Trigonal Rb2SBr3I3 from first principles

This crystal was modelled from Cs2TeBr3I3 (R3m; itself made from Cs2PtI6 by substitution) by replacing Te by S, then replacing Cs by Rb.

The geometry is from PBEsol (VASP, 450 eV cutoff) under symmetry constraints. Single-point runs followed with r2SCAN (Quantum ESPRESSO). Values from the machine-learned potential PET-MAD-S 1.6 follow a separate relaxation.

Computing times, on virtual CPUs of a shared server
Method | k-points | One run
PBEsol (VASP) | 4×4×4 | not given
r2SCAN (Quantum ESPRESSO) | 4×4×4 | 11 min on 2 CPUs
PET-MAD-S 1.6 | n/a | under 1 s on 1 CPU
One run is the wall time to compute the 9-atom cell from scratch, at fixed geometry with those k-points, plus any analysis of its bands, orbitals and charges, which differs between methods.

Spin-orbit coupling is left out of the properties listed below, though the crystal holds I. The formation energy's elemental references include the Br2 molecule, the I2 molecule and the S8 molecule.

Property | Method and value
Band gap (eV) | PBEsol gives 0.62, r2SCAN gives 0.92
Formation energy (eV/atom) | PBEsol gives −0.891, PET-MAD-S 1.6 gives −0.937
Volume per atom (Å³) | PBEsol gives 34.52, PET-MAD-S 1.6 gives 36.24
Bulk modulus (GPa) | PET-MAD-S 1.6 gives 12
Harmonic-mean hole mass (m_e) | PBEsol gives 0.82, r2SCAN gives 0.90

In PBEsol the gap is indirect; the valence edge is mainly I p and Br p; the conduction edge is mainly S p and Br p.

At 0 K, PBEsol finds a vibration that is very soft or unstable.

The crystal is trigonal (R3m). Its primitive cell in extended XYZ format, in Å:
9
Lattice="3.8216 2.2064 6.1404 -3.8216 2.2064 6.1404 0 -4.4129 6.1404" pbc="T T T"
Br -2.033 -1.174 10.784
Br 2.033 -1.174 10.784
Br 0 2.347 10.784
S 0 0 18.4
I -1.932 1.116 7.65
I 0 -2.231 7.65
I 1.932 1.116 7.65
Rb 0 0 4.602
Rb 0 0 13.803

S has 3 Br at 2.54 and 3 I at 2.66 Å.